Relaxed structures: CdHgS2

In CdHgS2, one S atom in 18 (next to 1 Cd and 3 Hg) was replaced by P, Cl or As. All runs used one cell of 36 atoms, in which the atoms and the lattice relaxed.

P substituting for S (next to 1 Cd and 3 Hg) in CdHgS2 (P3m1), 1 in 18, spin-polarized, relaxed in PBEsol (Quantum ESPRESSO):
{"group": "R3m", "cell": {"a": 12.419, "c": 20.297}, "sites": [["Cd", "3a", 0, 0, 0.2248], ["Cd", "3a", 0, 0, 0.5571], ["Cd", "3a", 0, 0, 0.888], ["Cd", "18c", 0.001, 0.3336, 0.2216], ["Hg", "9b", 0.1039, 0.2079, 0.0539], ["Hg", "9b", 0.1088, 0.5544, 0.3897], ["Hg", "9b", 0.1105, 0.5552, 0.056], ["P", "3a", 0, 0, 0.1016], ["S", "3a", 0, 0, 0.4317], ["S", "3a", 0, 0, 0.7627], ["S", "9b", 0.1099, 0.5549, 0.5943], ["S", "9b", 0.1099, 0.555, 0.9308], ["S", "9b", 0.1106, 0.5553, 0.263], ["S", "18c", 0.0003, 0.3358, 0.7632]]}

Cl substituting for S (next to 1 Cd and 3 Hg) in CdHgS2 (P3m1), 1 in 18, relaxed in PBEsol (Quantum ESPRESSO):
{"group": "R3m", "cell": {"a": 12.512, "c": 20.376}, "sites": [["Cd", "3a", 0, 0, 0.2207], ["Cd", "3a", 0, 0, 0.5579], ["Cd", "3a", 0, 0, 0.8939], ["Cd", "18c", 0.0001, 0.3342, 0.5563], ["Cl", "3a", 0, 0, 0.7663], ["Hg", "9b", 0.0776, 0.5388, 0.3849], ["Hg", "9b", 0.1085, 0.217, 0.3854], ["Hg", "9b", 0.1106, 0.5553, 0.7234], ["S", "3a", 0, 0, 0.0965], ["S", "3a", 0, 0, 0.4331], ["S", "9b", 0.1106, 0.5553, 0.2627], ["S", "9b", 0.1107, 0.5554, 0.5964], ["S", "9b", 0.1108, 0.2215, 0.2611], ["S", "18c", 0.0007, 0.3295, 0.4317]]}

As substituting for S (next to 1 Cd and 3 Hg) in CdHgS2 (P3m1), 1 in 18, spin-polarized, relaxed in PBEsol (Quantum ESPRESSO):
{"group": "R3m", "cell": {"a": 12.437, "c": 20.379}, "sites": [["As", "3a", 0, 0, 0.1042], ["Cd", "3a", 0, 0, 0.2314], ["Cd", "3a", 0, 0, 0.557], ["Cd", "3a", 0, 0, 0.887], ["Cd", "18c", 0.002, 0.3337, 0.2214], ["Hg", "9b", 0.1067, 0.2134, 0.0508], ["Hg", "9b", 0.1093, 0.5546, 0.3891], ["Hg", "9b", 0.1093, 0.5547, 0.0578], ["S", "3a", 0, 0, 0.4318], ["S", "3a", 0, 0, 0.7621], ["S", "9b", 0.1082, 0.5541, 0.9324], ["S", "9b", 0.1096, 0.5548, 0.5925], ["S", "9b", 0.1105, 0.5553, 0.2628], ["S", "18c", 0.0009, 0.3357, 0.7633]]}
